Relaxed structures: Ba2ZnS3

One point defect at a time was put into Ba2ZnS3: S vacancy (site 2 of 3); Zn vacancy; Ba vacancy (10-fold site). The perfect cell has 48 atoms. Its lattice was held, and the atoms relaxed.

Ba2ZnS3 (Pnma), relaxed in r2SCAN:
{"group": "Pnma", "cell": {"a": 12.095, "b": 4.216, "c": 12.663}, "sites": [["Ba", "4c", 0.0108, 0.75, 0.1744], ["Ba", "4c", 0.1734, 0.75, 0.5184], ["S", "4c", 0.0608, 0.25, 0.3601], ["S", "4c", 0.1357, 0.75, 0.9465], ["S", "4c", 0.2246, 0.25, 0.7094], ["Zn", "4c", 0.2447, 0.25, 0.304]]}

Ba2ZnS3 (Pnma), relaxed in PBEsol:
{"group": "Pnma", "cell": {"a": 11.897, "b": 4.155, "c": 12.478}, "sites": [["Ba", "4c", 0.0109, 0.25, 0.1744], ["Ba", "4c", 0.1735, 0.25, 0.5173], ["S", "4c", 0.0589, 0.75, 0.3601], ["S", "4c", 0.1352, 0.25, 0.9476], ["S", "4c", 0.224, 0.75, 0.7075], ["Zn", "4c", 0.2449, 0.75, 0.3028]]}

A neutral S vacancy (site 2 of 3) in Ba2ZnS3 (Pnma), 48-atom cell, relaxed in r2SCAN:
47
Lattice="0 -8.4324 0 12.0945 0 0 0 4.2162 12.6632" pbc="T T T"
Ba 8.138 -5.268 0.227
Ba 8.138 -1.056 0.227
S 1.665 -5.289 0.706
S 1.665 -1.035 0.706
S 5.312 -5.279 1.769
S 5.312 -1.046 1.769
Ba 11.974 -7.378 2.187
Ba 11.999 -3.162 2.215
S 8.779 -7.378 2.644
Zn 3.077 -5.32 2.585
Zn 3.077 -1.004 2.585
S 8.784 -3.162 2.655
S 2.726 -3.162 3.694
Zn 9.144 -5.273 3.844
Zn 9.144 -1.051 3.844
Ba 5.899 -3.162 4.109
Ba 5.918 1.054 4.084
S 11.376 -5.288 4.558
S 11.376 -1.036 4.558
S 7.689 -5.275 5.642
S 7.689 -1.049 5.642
Ba 2.084 -5.23 6.109
Ba 2.084 -1.094 6.109
Ba 9.99 -3.162 6.554
Ba 9.994 1.054 6.563
S 4.342 1.054 6.912
S 4.408 -3.162 7.017
S 0.736 -3.162 8.104
S 0.723 1.054 8.089
Ba 6.173 -5.281 8.525
Ba 6.173 -1.043 8.525
Zn 2.967 -3.162 8.825
Zn 2.948 1.054 8.786
S 9.379 -5.268 8.976
S 9.379 -1.056 8.976
S 3.331 -1.04 9.998
S 3.331 3.148 9.998
Zn 9.007 -3.162 10.173
Zn 9.007 1.054 10.176
Ba 0.133 -1.051 10.461
Ba 0.133 3.159 10.461
S 6.779 -3.162 10.868
S 6.779 1.054 10.876
S 10.453 -3.162 11.983
S 10.452 1.054 11.983
Ba 3.952 -3.162 12.449
Ba 3.94 1.054 12.466

A neutral S vacancy (site 2 of 3) in Ba2ZnS3 (Pnma), 48-atom cell, relaxed in PBEsol:
47
Lattice="0 -8.3098 0 11.8965 0 0 0 4.1549 12.4785" pbc="T T T"
Ba 8.004 -5.192 0.212
Ba 8.004 -1.041 0.212
S 1.631 -5.211 0.682
S 1.631 -1.021 0.682
S 5.242 -5.202 1.746
S 5.242 -1.03 1.746
Ba 11.773 -7.271 2.153
Ba 11.802 -3.116 2.183
S 8.625 -7.271 2.583
Zn 3.022 -5.247 2.56
S 8.632 -3.116 2.593
Zn 3.022 -0.986 2.56
S 2.675 -3.116 3.662
Zn 8.993 -5.196 3.773
Zn 8.993 -1.036 3.773
Ba 5.822 1.039 4.03
Ba 5.801 -3.116 4.051
S 11.213 -5.213 4.49
S 11.213 -1.019 4.49
S 7.557 -5.198 5.575
S 7.557 -1.034 5.575
Ba 2.052 -5.157 6.033
Ba 2.052 -1.075 6.033
Ba 9.826 -3.116 6.445
Ba 9.829 1.039 6.455
S 4.28 1.039 6.799
S 4.343 -3.116 6.899
S 0.703 -3.116 7.985
S 0.69 1.039 7.973
Ba 6.074 -5.204 8.4
Ba 6.074 -1.028 8.4
Zn 2.92 -3.116 8.711
Zn 2.903 1.039 8.674
S 9.234 -5.192 8.822
S 9.234 -1.041 8.822
S 3.285 -1.025 9.877
S 3.285 3.103 9.877
Zn 8.861 -3.116 10.01
Zn 8.862 1.039 10.013
Ba 0.132 -1.036 10.311
Ba 0.132 3.113 10.311
S 6.646 -3.116 10.709
S 6.645 1.039 10.718
S 10.288 -3.116 11.824
S 10.287 1.039 11.824
Ba 3.884 -3.116 12.278
Ba 3.874 1.039 12.295

A neutral Zn vacancy in Ba2ZnS3 (Pnma), 48-atom cell, spin-polarized, relaxed in r2SCAN:
47
Lattice="0 -8.4324 0 12.0945 0 0 0 4.2162 12.6632" pbc="T T T"
Ba 8.149 -5.263 0.131
Ba 8.149 -1.062 0.131
S 1.622 -5.261 0.685
S 1.622 -1.063 0.685
S 5.305 -5.265 1.767
S 5.305 -1.059 1.767
Ba 11.942 -7.378 2.212
Ba 11.975 -3.162 2.267
Zn 3.085 -5.274 2.483
Zn 3.085 -1.05 2.483
S 8.753 -7.378 2.621
S 8.798 -3.162 2.63
S 2.726 -3.162 3.685
S 2.717 1.054 3.672
Zn 9.152 -5.304 3.841
Zn 9.152 -1.02 3.841
Ba 5.936 -3.162 4.111
Ba 5.924 1.054 4.112
S 11.364 -5.296 4.585
S 11.364 -1.028 4.585
S 7.703 -5.276 5.645
S 7.703 -1.049 5.645
Ba 2.106 -5.276 6.109
Ba 2.106 -1.049 6.109
Ba 10.001 -3.162 6.58
Ba 9.969 1.054 6.712
S 4.417 -3.162 7.006
S 4.415 1.054 7.01
S 0.761 -3.162 8.112
S 0.752 1.054 8.115
Ba 6.215 -5.266 8.545
Ba 6.215 -1.059 8.545
Zn 2.986 -3.162 8.819
Zn 2.98 1.054 8.822
S 9.366 -5.174 9.004
S 9.366 -1.15 9.004
S 3.343 -1.048 10.022
S 3.343 3.156 10.022
Zn 9.027 -3.162 10.112
Ba 0.097 -1.059 10.444
Ba 0.097 3.167 10.444
S 6.762 -3.162 10.892
S 6.703 1.054 10.895
S 10.451 -3.162 11.995
S 10.383 1.054 11.97
Ba 3.961 -3.162 12.43
Ba 3.911 1.054 12.452

A neutral Zn vacancy in Ba2ZnS3 (Pnma), 48-atom cell, spin-polarized, relaxed in PBEsol:
47
Lattice="0 -8.3098 0 11.8965 0 0 0 4.1549 12.4785" pbc="T T T"
Ba 8.029 -5.145 0.078
Ba 8.029 -1.087 0.078
S 1.603 -5.2 0.66
S 1.603 -1.033 0.66
S 5.249 -5.191 1.754
S 5.249 -1.042 1.754
Ba 11.746 -7.271 2.179
Ba 11.763 -3.116 2.188
S 8.599 -7.271 2.548
Zn 3.04 -5.196 2.462
Zn 3.04 -1.037 2.462
S 8.627 -3.116 2.587
S 2.666 -3.116 3.649
S 2.662 1.039 3.647
Zn 8.993 -5.226 3.765
Zn 8.993 -1.006 3.765
Ba 5.833 -3.116 4.062
Ba 5.826 1.039 4.052
S 11.195 -5.22 4.51
S 11.195 -1.012 4.51
S 7.575 -5.205 5.588
S 7.575 -1.027 5.588
Ba 2.07 -5.196 6.03
Ba 2.07 -1.036 6.03
Ba 9.837 -3.116 6.472
Ba 9.81 1.039 6.594
S 4.35 -3.116 6.893
S 4.343 1.039 6.891
S 0.714 -3.116 7.986
S 0.717 1.039 7.99
Ba 6.111 -5.207 8.446
Ba 6.111 -1.025 8.446
Zn 2.925 -3.116 8.702
Zn 2.93 1.039 8.708
S 9.219 -5.115 8.86
S 9.219 -1.118 8.86
Zn 8.878 -3.116 9.941
S 3.281 -1.041 9.892
S 3.281 3.119 9.892
Ba 0.096 -1.033 10.3
Ba 0.096 3.111 10.3
S 6.637 -3.116 10.734
S 6.526 1.039 10.751
S 10.28 -3.116 11.823
S 10.291 1.039 11.84
Ba 3.905 -3.116 12.265
Ba 3.873 1.039 12.272

A neutral Ba vacancy (10-fold site) in Ba2ZnS3 (Pnma), 48-atom cell, spin-polarized, relaxed in r2SCAN:
47
Lattice="0 -8.4324 0 12.0945 0 0 0 4.2162 12.6632" pbc="T T T"
Ba 8.141 -5.256 0.232
Ba 8.141 -1.069 0.232
S 1.648 -5.275 0.658
S 1.648 -1.049 0.658
S 5.304 -5.273 1.782
S 5.304 -1.052 1.782
Ba 11.93 -3.162 2.142
Ba 11.958 -7.378 2.23
Zn 3.07 -5.263 2.482
Zn 3.07 -1.061 2.482
S 8.751 -7.378 2.65
S 8.755 -3.162 2.682
S 2.69 -3.162 3.665
S 2.723 1.054 3.672
Zn 9.187 -5.396 3.952
Zn 9.187 -0.928 3.952
Ba 5.882 -3.162 4.088
Ba 5.931 1.054 4.161
S 11.409 -5.204 4.467
S 11.409 -1.12 4.467
S 7.666 -5.197 5.651
S 7.666 -1.127 5.651
Ba 2.031 -5.301 6.12
Ba 2.031 -1.024 6.12
Ba 10.027 -3.162 6.557
S 4.388 -3.162 6.987
S 4.416 1.054 7.015
S 0.756 -3.162 8.12
S 0.795 1.054 8.179
Ba 6.197 -5.268 8.527
Ba 6.197 -1.056 8.527
Zn 2.989 -3.162 8.82
Zn 2.983 1.054 8.836
S 9.344 -5.21 9.022
S 9.344 -1.114 9.022
S 3.372 -1.075 10.03
S 3.372 3.183 10.03
Zn 9.006 1.054 10.083
Zn 8.972 -3.162 10.187
Ba 0.14 -1.049 10.419
Ba 0.14 3.157 10.419
S 6.752 -3.162 10.936
S 6.784 1.054 10.872
S 10.423 1.054 11.937
S 10.435 -3.162 12.001
Ba 3.952 -3.162 12.437
Ba 3.961 1.054 12.418

A neutral Ba vacancy (10-fold site) in Ba2ZnS3 (Pnma), 48-atom cell, spin-polarized, relaxed in PBEsol (doubtful):
47
Lattice="0 -8.3098 0 11.8965 0 0 0 4.1549 12.4785" pbc="T T T"
Ba 8.01 -5.18 0.211
Ba 8.01 -1.053 0.211
S 1.618 -5.199 0.636
S 1.618 -1.033 0.636
S 5.243 -5.197 1.754
S 5.243 -1.036 1.754
Ba 11.727 -3.116 2.12
Ba 11.755 -7.271 2.211
Zn 3.024 -5.188 2.462
Zn 3.024 -1.045 2.462
S 8.599 -7.271 2.582
S 8.604 -3.116 2.614
S 2.64 -3.116 3.635
S 2.677 1.039 3.642
Zn 9.029 -5.297 3.868
Zn 9.029 -0.935 3.868
Ba 5.793 -3.116 4.039
Ba 5.846 1.039 4.107
S 11.243 -5.124 4.401
S 11.243 -1.108 4.401
S 7.529 -5.119 5.577
S 7.529 -1.113 5.577
Ba 1.992 -5.223 6.043
Ba 1.992 -1.009 6.043
Ba 9.853 -3.116 6.442
S 4.312 -3.116 6.872
S 4.34 1.039 6.9
S 0.717 -3.116 8.007
S 0.75 1.039 8.062
Ba 6.104 -5.192 8.393
Ba 6.104 -1.04 8.393
Zn 2.935 -3.116 8.71
Zn 2.928 1.039 8.726
S 9.207 -5.139 8.863
S 9.207 -1.094 8.863
S 3.325 -1.057 9.906
Zn 8.864 1.039 9.92
S 3.325 3.135 9.906
Zn 8.834 -3.116 10.025
Ba 0.137 -1.036 10.278
Ba 0.137 3.114 10.278
S 6.651 1.039 10.706
S 6.619 -3.116 10.765
S 10.259 1.039 11.78
S 10.269 -3.116 11.85
Ba 3.889 -3.116 12.272
Ba 3.898 1.039 12.254
